Relaxed structures from a DFT study of Ce on Al's site in AlF3 (R-3c)

They can include metastable forms and reference structures, such as a clean host or a free molecule. Learned potentials proposed many of the starting structures, and made any amorphous part.

A periodic cell (Al15CeF48, charge +1), relaxed in r2SCAN:
64
Lattice="-4.884 -8.4593 0 -9.768 0 0 -4.884 -2.8198 -8.323" pbc="T T T"
F -14.272 -9.893 -7.265
F -11.128 -8.177 -7.348
F -16.075 -8.071 -7.267
F -13.598 -7.42 -7.267
F -6.884 -5.556 -7.35
F -11.276 -3.193 -7.346
F -8.737 -7.277 -7.209
F -11.696 -5.709 -7.213
F -8.855 -3.936 -7.219
F -9.031 -9.688 -7.121
F -13.635 -4.252 -7.12
F -6.627 -2.985 -7.126
Al -14.648 -8.462 -6.244
Al -9.757 -8.342 -6.159
Al -12.107 -4.296 -6.159
Al -7.427 -4.285 -6.163
F -10.779 -9.553 -5.266
F -5.865 -4.565 -5.272
F -12.646 -2.802 -5.271
F -15.699 -9.488 -5.212
F -13.233 -8.858 -5.212
F -15.01 -7.037 -5.213
F -10.326 -6.989 -5.192
F -8.316 -5.452 -5.195
F -10.649 -4.479 -5.192
F -8.372 -8.686 -5.052
F -7.819 -2.915 -5.055
F -13.092 -5.321 -5.046
Al -14.648 -5.641 -4.163
Al -9.764 -5.641 -4.162
Al -12.206 -1.412 -4.162
Al -7.323 -1.412 -4.163
F -11.709 -8.369 -3.271
F -6.436 -5.962 -3.28
F -11.156 -2.597 -3.272
F -6.882 -8.481 -3.054
F -8.878 -6.803 -3.133
F -13.664 -6.717 -3.054
F -11.212 -5.831 -3.131
F -9.201 -4.294 -3.132
F -4.518 -4.246 -3.113
F -6.297 -2.425 -3.114
F -3.83 -1.795 -3.114
F -8.75 -1.73 -3.059
Al -12.103 -6.998 -2.164
Al -7.421 -6.987 -2.167
Al -9.771 -2.94 -2.165
Al -4.881 -2.822 -2.082
F -12.904 -8.298 -1.2
F -5.892 -7.032 -1.206
F -10.495 -1.595 -1.202
F -10.675 -7.347 -1.108
F -7.831 -5.574 -1.112
F -10.791 -4.006 -1.116
F -5.93 -3.864 -1.058
F -3.454 -3.211 -1.059
F -5.258 -1.39 -1.061
F -8.254 -8.09 -0.98
F -12.646 -5.727 -0.976
F -8.399 -3.106 -0.977
Al -12.206 -4.231 -0.002
Al -7.322 -4.232 -0.001
Ce -9.764 -0.002 -0.001
Al -4.88 -0.002 -0.002

A periodic cell (Al15CeF48, charge -1, atomic moments summing to 1.6 μB), relaxed in r2SCAN:
64
Lattice="-4.884 -8.4593 0 -9.768 0 0 -4.884 -2.8198 -8.323" pbc="T T T"
Al -14.598 -11.255 -8.313
Al -17.093 -7.118 -8.314
Al -12.264 -7.03 -8.317
F -11.219 -8.136 -7.312
F -6.885 -5.661 -7.311
F -11.188 -3.147 -7.304
F -14.206 -9.879 -7.231
F -16.094 -8.148 -7.237
F -13.655 -7.383 -7.242
F -8.757 -7.331 -7.235
F -11.732 -5.679 -7.243
F -8.808 -3.937 -7.248
F -9.125 -9.758 -7.11
F -13.64 -4.147 -7.121
F -6.535 -3.034 -7.112
Al -14.652 -8.467 -6.221
Al -9.774 -8.45 -6.211
Al -7.339 -4.255 -6.212
Al -12.189 -4.241 -6.213
F -10.811 -9.581 -5.246
F -15.681 -9.498 -5.181
F -13.242 -8.841 -5.183
F -15.032 -7.056 -5.188
F -10.279 -7.029 -5.239
F -8.319 -5.4 -5.24
F -5.837 -4.577 -5.249
F -10.707 -4.521 -5.24
F -12.655 -2.778 -5.248
F -8.372 -8.696 -5.038
F -13.103 -5.329 -5.037
F -7.827 -2.916 -5.041
Al -9.769 -5.652 -4.228
Al -14.641 -5.652 -4.149
Al -7.338 -1.425 -4.148
Al -2.442 -1.407 -4.148
F -6.493 -5.918 -3.362
F -11.177 -2.673 -3.352
F -11.648 -8.361 -3.341
F -8.856 -6.787 -3.171
F -11.204 -5.875 -3.164
F -9.241 -4.293 -3.173
F -4.522 -4.261 -3.078
F -6.307 -2.428 -3.081
F -3.825 -1.798 -3.079
F -6.863 -8.456 -3.023
F -13.65 -6.758 -3.026
F -8.793 -1.737 -3.032
Al -12.029 -7.061 -2.134
Al -7.415 -6.894 -2.144
Al -9.863 -2.992 -2.143
Al -4.885 -2.828 -2.054
F -12.548 -8.425 -1.19
F -5.969 -6.645 -1.21
F -10.789 -1.861 -1.204
F -10.515 -7.255 -1.119
F -8.006 -5.489 -1.128
F -10.793 -4.204 -1.133
F -5.978 -3.843 -1.053
F -5.218 -1.373 -1.051
F -8.202 -8.052 -0.968
F -12.639 -5.796 -0.968
F -3.462 -3.265 -1.048
F -8.465 -3.093 -0.973
Ce -14.668 -8.463 -0.428

A periodic cell (Al15CeF48, atomic moments summing to 0.9 μB), relaxed in r2SCAN:
64
Lattice="-4.884 -8.4593 0 -9.768 0 0 -4.884 -2.8198 -8.323" pbc="T T T"
F -14.271 -9.895 -7.259
F -11.129 -8.174 -7.346
F -16.076 -8.071 -7.26
F -13.597 -7.42 -7.262
F -6.885 -5.558 -7.349
F -11.271 -3.194 -7.344
F -8.737 -7.232 -7.205
F -11.659 -5.732 -7.209
F -8.893 -3.959 -7.216
F -8.963 -9.624 -7.085
F -13.614 -4.343 -7.083
F -6.716 -2.954 -7.087
Al -14.648 -8.462 -6.247
Al -9.735 -8.356 -6.171
Al -12.129 -4.308 -6.17
Al -7.425 -4.259 -6.174
F -10.778 -9.559 -5.268
F -5.859 -4.562 -5.275
F -12.651 -2.798 -5.274
F -15.702 -9.48 -5.216
F -13.237 -8.866 -5.218
F -15.001 -7.037 -5.218
F -10.306 -6.996 -5.195
F -8.321 -5.431 -5.199
F -10.666 -4.494 -5.195
F -8.372 -8.659 -5.004
F -13.069 -5.334 -4.998
F -7.842 -2.929 -5.005
Al -14.648 -5.642 -4.163
Al -9.764 -5.641 -4.162
Al -12.206 -1.412 -4.163
Al -7.322 -1.412 -4.163
F -11.687 -8.355 -3.32
F -6.46 -5.95 -3.328
F -11.156 -2.624 -3.32
F -6.877 -8.485 -3.052
F -8.862 -6.789 -3.13
F -13.67 -6.721 -3.051
F -11.208 -5.852 -3.127
F -9.222 -4.287 -3.129
F -4.528 -4.246 -3.107
F -6.292 -2.418 -3.108
F -3.826 -1.804 -3.11
F -8.749 -1.724 -3.058
Al -12.104 -7.023 -2.151
Al -7.399 -6.976 -2.155
Al -9.793 -2.927 -2.154
Al -4.881 -2.821 -2.079
F -12.815 -8.328 -1.239
F -5.913 -6.941 -1.243
F -10.564 -1.658 -1.24
F -10.636 -7.325 -1.11
F -7.87 -5.551 -1.116
F -10.792 -4.049 -1.12
F -5.932 -3.863 -1.064
F -3.453 -3.212 -1.065
F -5.258 -1.388 -1.068
F -8.258 -8.09 -0.982
F -12.643 -5.724 -0.977
F -8.399 -3.11 -0.979
Al -12.206 -4.231 -0.001
Al -7.322 -4.232 -0.001
Ce -9.764 -0.001 0
Al -4.88 -0.002 -0.002

A periodic cell (Al15CeF48, charge +1), relaxed in HSE06:
64
Lattice="-4.884 -8.4593 0 -9.768 0 0 -4.884 -2.8198 -8.323" pbc="T T T"
F -11.121 -8.168 -7.351
F -6.898 -5.554 -7.351
F -11.274 -3.205 -7.352
F -14.287 -9.893 -7.266
F -16.068 -8.059 -7.267
F -13.59 -7.435 -7.269
F -8.733 -7.291 -7.213
F -11.71 -5.711 -7.212
F -8.852 -3.924 -7.214
F -9.057 -9.697 -7.123
F -13.631 -4.226 -7.123
F -6.606 -3.002 -7.125
Al -14.648 -8.462 -6.243
Al -9.757 -8.343 -6.159
Al -12.107 -4.297 -6.159
Al -7.428 -4.285 -6.16
F -10.789 -9.545 -5.273
F -5.87 -4.578 -5.274
F -12.631 -2.8 -5.274
F -15.706 -9.473 -5.21
F -13.24 -8.872 -5.212
F -14.994 -7.036 -5.212
F -10.316 -6.99 -5.193
F -8.32 -5.444 -5.192
F -10.657 -4.489 -5.192
F -8.379 -8.697 -5.053
F -13.103 -5.311 -5.052
F -7.809 -2.914 -5.054
Al -14.648 -5.641 -4.163
Al -9.764 -5.641 -4.162
Al -12.206 -1.412 -4.163
Al -7.322 -1.412 -4.163
F -11.72 -8.369 -3.271
F -6.426 -5.972 -3.273
F -11.149 -2.585 -3.272
F -6.897 -8.483 -3.051
F -8.872 -6.794 -3.133
F -13.658 -6.705 -3.052
F -11.209 -5.838 -3.133
F -9.213 -4.293 -3.132
F -4.535 -4.246 -3.113
F -6.288 -2.411 -3.114
F -3.823 -1.81 -3.116
F -8.739 -1.738 -3.053
Al -12.101 -6.998 -2.166
Al -7.421 -6.987 -2.166
Al -9.771 -2.939 -2.166
Al -4.881 -2.821 -2.082
F -12.924 -8.281 -1.202
F -5.897 -7.058 -1.203
F -10.47 -1.585 -1.201
F -10.678 -7.359 -1.111
F -7.818 -5.573 -1.113
F -10.795 -3.991 -1.112
F -5.938 -3.849 -1.057
F -3.461 -3.223 -1.059
F -5.242 -1.39 -1.06
F -8.255 -8.078 -0.973
F -12.631 -5.729 -0.974
F -8.407 -3.115 -0.974
Al -12.206 -4.231 -0.001
Al -7.322 -4.232 -0.001
Ce -9.765 -0.003 -0.002
Al -4.88 -0.002 -0.001

A periodic cell (Al15CeF48, net moment 1 μB), relaxed in HSE06:
64
Lattice="-4.884 -8.4593 0 -9.768 0 0 -4.884 -2.8198 -8.323" pbc="T T T"
F -11.123 -8.167 -7.35
F -6.897 -5.557 -7.351
F -11.271 -3.204 -7.351
F -14.285 -9.896 -7.258
F -16.07 -8.06 -7.26
F -13.589 -7.433 -7.261
F -8.734 -7.243 -7.21
F -11.668 -5.734 -7.209
F -8.892 -3.95 -7.212
F -8.983 -9.63 -7.086
F -13.611 -4.323 -7.085
F -6.701 -2.969 -7.086
Al -14.648 -8.462 -6.246
Al -9.735 -8.357 -6.172
Al -12.131 -4.308 -6.173
Al -7.426 -4.259 -6.173
F -10.789 -9.555 -5.276
F -5.862 -4.573 -5.277
F -12.639 -2.795 -5.278
F -15.709 -9.467 -5.215
F -13.244 -8.878 -5.218
F -14.985 -7.037 -5.218
F -10.296 -6.997 -5.196
F -8.323 -5.423 -5.196
F -10.673 -4.502 -5.196
F -8.378 -8.668 -5.004
F -13.079 -5.325 -5.003
F -7.834 -2.928 -5.005
Al -14.648 -5.641 -4.163
Al -9.764 -5.641 -4.162
Al -12.206 -1.412 -4.163
Al -7.322 -1.412 -4.163
F -11.695 -8.356 -3.321
F -6.45 -5.958 -3.323
F -11.151 -2.614 -3.321
F -8.855 -6.781 -3.13
F -11.206 -5.859 -3.129
F -9.232 -4.285 -3.129
F -4.543 -4.246 -3.108
F -6.285 -2.405 -3.108
F -3.82 -1.817 -3.111
F -6.889 -8.488 -3.047
F -13.666 -6.71 -3.049
F -8.739 -1.728 -3.049
Al -12.102 -7.024 -2.153
Al -7.397 -6.976 -2.153
Al -9.793 -2.924 -2.153
Al -4.881 -2.821 -2.08
F -12.829 -8.313 -1.24
F -5.917 -6.961 -1.241
F -10.544 -1.651 -1.238
F -10.637 -7.334 -1.113
F -7.859 -5.549 -1.116
F -10.795 -4.039 -1.115
F -5.939 -3.851 -1.064
F -3.459 -3.223 -1.066
F -5.244 -1.387 -1.068
F -8.258 -8.079 -0.975
F -12.631 -5.726 -0.975
F -8.405 -3.117 -0.975
Al -12.206 -4.231 -0.001
Al -7.322 -4.232 -0.001
Ce -9.765 -0.003 0
Al -4.88 -0.002 -0.002

A periodic cell (Al15CeF48, charge -1, net moment 2 μB), relaxed in HSE06:
64
Lattice="-4.884 -8.4593 0 -9.768 0 0 -4.884 -2.8198 -8.323" pbc="T T T"
Al -14.598 -11.253 -8.321
Al -17.093 -7.122 -8.319
Al -12.264 -7.028 -8.317
F -11.212 -8.117 -7.315
F -6.913 -5.663 -7.317
F -11.181 -3.166 -7.319
F -14.234 -9.88 -7.234
F -16.085 -8.126 -7.233
F -13.636 -7.401 -7.232
F -8.756 -7.334 -7.243
F -11.73 -5.687 -7.239
F -8.819 -3.928 -7.241
F -9.139 -9.728 -7.124
F -13.61 -4.152 -7.131
F -6.557 -3.058 -7.123
Al -14.652 -8.467 -6.216
Al -9.78 -8.435 -6.21
Al -7.352 -4.264 -6.211
Al -12.174 -4.244 -6.213
F -10.827 -9.57 -5.262
F -5.847 -4.602 -5.265
F -12.631 -2.77 -5.266
F -15.698 -9.48 -5.188
F -13.252 -8.871 -5.188
F -15.007 -7.052 -5.194
F -10.27 -7.025 -5.231
F -8.33 -5.395 -5.233
F -10.709 -4.526 -5.23
F -13.114 -5.302 -5.052
F -8.393 -8.714 -5.048
F -7.804 -2.924 -5.044
Al -14.636 -5.652 -4.153
Al -9.771 -5.65 -4.213
Al -7.33 -9.861 -4.15
Al -7.339 -1.432 -4.148
F -11.662 -8.37 -3.338
F -6.469 -5.929 -3.343
F -11.173 -2.651 -3.341
F -8.847 -6.769 -3.162
F -11.201 -5.889 -3.164
F -9.257 -4.292 -3.162
F -4.554 -4.25 -3.092
F -6.283 -2.408 -3.092
F -3.821 -1.833 -3.096
F -6.949 -8.458 -3.041
F -13.61 -6.685 -3.05
F -8.746 -1.798 -3.037
Al -12.043 -7.071 -2.139
Al -7.404 -6.902 -2.141
Al -9.859 -2.977 -2.139
Al -4.884 -2.829 -2.062
F -12.541 -8.404 -1.159
F -6 -6.662 -1.162
F -10.761 -1.872 -1.167
F -10.509 -7.268 -1.135
F -7.996 -5.476 -1.134
F -10.797 -4.197 -1.13
F -5.986 -3.821 -1.054
F -3.469 -3.287 -1.059
F -5.189 -1.373 -1.061
F -12.63 -5.807 -0.951
F -8.197 -8.042 -0.948
F -8.473 -3.092 -0.949
Ce -14.659 -8.469 -0.409

A periodic cell (Al15CeF48, charge +1), relaxed in DD-RSH-CAM:
64
Lattice="-4.884 -8.4593 0 -9.768 0 0 -4.884 -2.8198 -8.323" pbc="T T T"
F -11.051 -8.083 -7.379
F -7.007 -5.536 -7.379
F -11.235 -3.308 -7.381
F -14.443 -9.89 -7.271
F -15.989 -7.927 -7.272
F -13.516 -7.57 -7.274
F -8.658 -7.374 -7.177
F -11.819 -5.736 -7.174
F -8.818 -3.817 -7.176
F -9.148 -9.707 -7.093
F -13.594 -4.142 -7.093
F -6.552 -3.076 -7.094
Al -14.648 -8.461 -6.243
Al -9.756 -8.341 -6.154
Al -12.106 -4.298 -6.154
Al -7.431 -4.285 -6.154
F -10.866 -9.456 -5.296
F -5.909 -4.688 -5.296
F -12.516 -2.778 -5.298
F -15.786 -9.336 -5.211
F -13.319 -9.009 -5.213
F -14.836 -7.036 -5.215
F -10.235 -6.989 -5.19
F -8.361 -5.375 -5.189
F -10.696 -4.559 -5.19
F -8.458 -8.787 -5.02
F -13.141 -5.197 -5.018
F -7.692 -2.937 -5.02
Al -14.648 -5.641 -4.163
Al -9.764 -5.641 -4.163
Al -12.206 -1.412 -4.163
Al -7.322 -1.412 -4.163
F -11.837 -8.346 -3.305
F -6.387 -6.086 -3.307
F -11.07 -2.496 -3.305
F -8.833 -6.723 -3.135
F -11.168 -5.907 -3.137
F -9.293 -4.294 -3.136
F -4.692 -4.247 -3.111
F -6.209 -2.275 -3.112
F -3.743 -1.947 -3.115
F -7.013 -8.505 -3.028
F -13.619 -6.595 -3.029
F -8.662 -1.827 -3.029
Al -12.098 -6.998 -2.172
Al -7.423 -6.985 -2.172
Al -9.772 -2.942 -2.172
Al -4.88 -2.822 -2.082
F -12.977 -8.206 -1.232
F -5.935 -7.141 -1.232
F -7.709 -5.548 -1.151
F -10.38 -1.576 -1.232
F -10.711 -7.466 -1.149
F -10.871 -3.909 -1.149
F -6.013 -3.713 -1.052
F -3.539 -3.356 -1.054
F -5.086 -1.393 -1.055
F -8.293 -7.974 -0.945
F -12.521 -5.747 -0.947
F -8.477 -3.2 -0.947
Al -12.206 -4.232 -0.001
Al -7.322 -4.232 -0.001
Ce -9.765 -0.002 0.001
Al -4.88 -0.002 -0.001

A periodic cell (Al15CeF48, net moment 1 μB), relaxed in DD-RSH-CAM:
64
Lattice="-4.884 -8.4593 0 -9.768 0 0 -4.884 -2.8198 -8.323" pbc="T T T"
F -11.051 -8.09 -7.383
F -7.001 -5.533 -7.382
F -11.242 -3.305 -7.385
F -14.432 -9.894 -7.262
F -15.998 -7.935 -7.264
F -13.518 -7.559 -7.266
F -8.664 -7.322 -7.174
F -11.771 -5.756 -7.172
F -8.86 -3.849 -7.174
F -9.049 -9.64 -7.043
F -13.585 -4.26 -7.043
F -6.658 -3.024 -7.044
Al -14.648 -8.461 -6.245
Al -9.738 -8.355 -6.16
Al -12.128 -4.308 -6.16
Al -7.427 -4.262 -6.161
F -10.861 -9.467 -5.294
F -5.903 -4.679 -5.294
F -12.527 -2.776 -5.297
F -15.785 -9.337 -5.217
F -13.318 -9.007 -5.22
F -14.838 -7.036 -5.221
F -10.225 -6.994 -5.194
F -8.362 -5.364 -5.193
F -10.705 -4.566 -5.194
F -8.454 -8.749 -4.965
F -13.11 -5.22 -4.962
F -7.728 -2.953 -4.965
Al -14.648 -5.641 -4.163
Al -9.764 -5.641 -4.162
Al -12.206 -1.412 -4.163
Al -7.322 -1.412 -4.163
F -11.8 -8.33 -3.361
F -6.418 -6.063 -3.363
F -11.075 -2.534 -3.36
F -8.824 -6.717 -3.131
F -11.166 -5.919 -3.132
F -9.304 -4.289 -3.131
F -4.691 -4.247 -3.104
F -6.21 -2.276 -3.106
F -3.744 -1.946 -3.108
F -7.002 -8.507 -3.029
F -13.626 -6.604 -3.031
F -8.667 -1.816 -3.031
Al -12.101 -7.021 -2.165
Al -7.401 -6.976 -2.165
Al -9.79 -2.927 -2.164
Al -4.88 -2.822 -2.08
F -12.871 -8.259 -1.282
F -5.943 -7.024 -1.284
F -10.477 -1.641 -1.282
F -10.669 -7.435 -1.151
F -7.756 -5.527 -1.153
F -10.865 -3.961 -1.151
F -6.01 -3.724 -1.059
F -3.531 -3.348 -1.062
F -5.097 -1.389 -1.063
F -8.287 -7.978 -0.941
F -12.528 -5.751 -0.943
F -8.477 -3.193 -0.942
Al -12.206 -4.231 -0.001
Al -7.322 -4.232 -0.001
Ce -9.766 -0.004 -0.001
Al -4.88 -0.002 -0.001

A periodic cell (Al15CeF48, charge -1, net moment 2 μB), relaxed in DD-RSH-CAM:
64
Lattice="-4.884 -8.4593 0 -9.768 0 0 -4.884 -2.8198 -8.323" pbc="T T T"
F -11.131 -8.04 -7.358
F -7.016 -5.633 -7.357
F -11.157 -3.274 -7.359
F -14.384 -9.886 -7.24
F -16.014 -7.994 -7.242
F -13.56 -7.529 -7.243
F -8.687 -7.375 -7.208
F -11.805 -5.723 -7.205
F -8.816 -3.851 -7.208
F -9.177 -9.684 -7.13
F -13.557 -4.14 -7.13
F -6.573 -3.118 -7.13
Al -14.652 -8.468 -6.22
Al -9.777 -8.414 -6.21
Al -12.158 -4.257 -6.21
Al -7.37 -4.274 -6.209
F -10.894 -9.472 -5.287
F -5.895 -4.709 -5.288
F -12.515 -2.76 -5.289
F -15.786 -9.341 -5.197
F -13.327 -9.012 -5.198
F -14.841 -7.046 -5.202
F -10.196 -7.02 -5.221
F -8.367 -5.333 -5.22
F -10.743 -4.593 -5.221
F -8.467 -8.799 -5.022
F -13.149 -5.196 -5.023
F -7.691 -2.945 -5.022
Al -7.333 -9.858 -4.151
Al -14.632 -5.652 -4.152
Al -9.769 -5.649 -4.204
Al -7.341 -1.435 -4.151
F -6.406 -6.055 -3.352
F -11.8 -8.36 -3.347
F -11.1 -2.534 -3.349
F -8.804 -6.694 -3.163
F -11.157 -5.963 -3.163
F -9.346 -4.29 -3.163
F -4.697 -4.247 -3.101
F -6.206 -2.286 -3.104
F -3.754 -1.958 -3.106
F -7.092 -8.476 -3.022
F -13.554 -6.554 -3.026
F -8.66 -1.916 -3.024
Al -12.049 -7.064 -2.139
Al -7.402 -6.914 -2.14
Al -9.854 -2.966 -2.139
Al -4.884 -2.828 -2.071
F -10.514 -7.346 -1.181
F -7.923 -5.444 -1.183
F -10.865 -4.153 -1.181
F -12.564 -8.325 -1.128
F -6.049 -6.725 -1.133
F -6.044 -3.711 -1.063
F -3.538 -3.39 -1.066
F -10.692 -1.89 -1.13
F -5.068 -1.38 -1.068
F -8.231 -7.965 -0.92
F -12.545 -5.816 -0.923
F -8.527 -3.159 -0.922
Ce -14.65 -8.47 -0.33
Al -9.72 -8.438 -0.007
Al -12.208 -4.295 -0.007
Al -7.376 -4.211 -0.007
